Crystal record: PtPdMn2 (P4mm)

PtPdMn2 was modelled from PtPdNi2 (P4mm; itself made from Pd by substitution) by replacing Ni by Mn.

Method
We optimised the atoms and lattice with plane-wave PBE in VASP, keeping the symmetry. We then ran r2SCAN (VASP) on the result.

Computing times, on virtual CPUs of a shared server
Method | k-points | One run
PBE (VASP) | 14×14×5 | 3.7 min on 1 CPU
r2SCAN (VASP) | 14×14×5 | 8.4 min on 2 CPUs
One run is the wall time to compute the 4-atom cell from scratch, at fixed geometry with those k-points, plus any analysis of its bands, orbitals and charges, which differs between methods.

The formation energy's elemental references include antiferromagnetic fcc Mn. The plasma energy is the unscreened one, from the bands' slopes on the Fermi surface, which was sampled on a fine grid of its own, and not on the k-mesh. It is not the plasmon's energy, which is shifted by transitions between bands. Among metals that have been measured, Drude fits to optical data mostly come within 10% of such values for simple and noble metals. They are up to about 40% lower for transition metals and their compounds, and lower still for strongly correlated ones. The mean over directions is a root mean square. Spin-orbit coupling can matter with Pt: in tests on metals with 5d elements, it lowered the plasma energy by 5% typically and 17% at most. Bulk PtPdMn2 was computed with parallel spins. At its relaxed geometry under PBE, the lower of two antiparallel starts ends about 250 meV per magnetic atom lower, so the moment, gap and stability given are not the ground state's.

Structure
data_PtPdMn2
_symmetry_space_group_name_H-M 'P4mm'
_symmetry_Int_Tables_number 99
_cell_length_a 2.84
_cell_length_b 2.84
_cell_length_c 7.071
_cell_angle_alpha 90
_cell_angle_beta 90
_cell_angle_gamma 90
loop_
_atom_site_label
_atom_site_fract_x
_atom_site_fract_y
_atom_site_fract_z
Mn1 0 0 0.5098
Mn2 0.5 0.5 0.7436
Pd1 0.5 0.5 0.2691
Pt1 0 0 0.9775

Properties
Method | Formation energy (eV/atom) | Spin moment per atom (μB) | Volume per atom (Å³) | Drude plasma energy (mean over directions), in eV
PBE | −0.040 | 1.56 | 14.26 | 4.59
r2SCAN | n/a | 1.97 | n/a | n/a

It has no band gap in PBE, and the states at the Fermi level are mainly Mn d and Pt d.

Experiment
The measured ordered moment of Mn is 4.09 μB at 296 K (Kumar et al., 2020; on samples of about this composition whose sites are disordered; it includes the orbital moment), while PBE gives 3.06 μB.